Al2Se2Te (R3m)

Al2Se2Te was built from Ga2Se2Te (R3m; itself made from Sb2Se2Te by substitution) by replacing Ga by Al.

PBE+D3(BJ): plane-wave DFT (Quantum ESPRESSO), gave the structure

Computing times, on virtual CPUs of a shared server
Method | k-points | One run
PBE+D3(BJ) (Quantum ESPRESSO) | 10×10×10 | 1.9 min on 4 CPUs
r2SCAN+D4 (VASP) | 10×10×10 | not given
One run is the wall time to compute the 5-atom cell from scratch, at fixed geometry with those k-points, plus any analysis of its bands, orbitals and charges, which differs between methods.

A machine-learned potential finds that this structure, once disturbed, distorts and gains at least 7 meV per atom. The density of states is a broadened average over interpolated bands, and can be 20% or more from the value at the Fermi level itself.

The crystal is trigonal (R3m). Its primitive cell in extended XYZ format, in Å:
5
Lattice="-3.7316 0 0 1.8658 -3.2316 0 1.8658 1.0772 9.4155" pbc="T T T"
Al 1.866 -1.077 7.789
Al -1.866 -1.077 1.793
Se 0 0 0.136
Se 0 0 6.58
Te 0 -2.154 3.356

Property | PBE+D3(BJ)
Formation energy (eV/atom) | −0.597
Volume per atom (Å³) | 22.71
Density of states at E_F (states/eV per atom) | 0.21

It has no band gap in PBE+D3(BJ).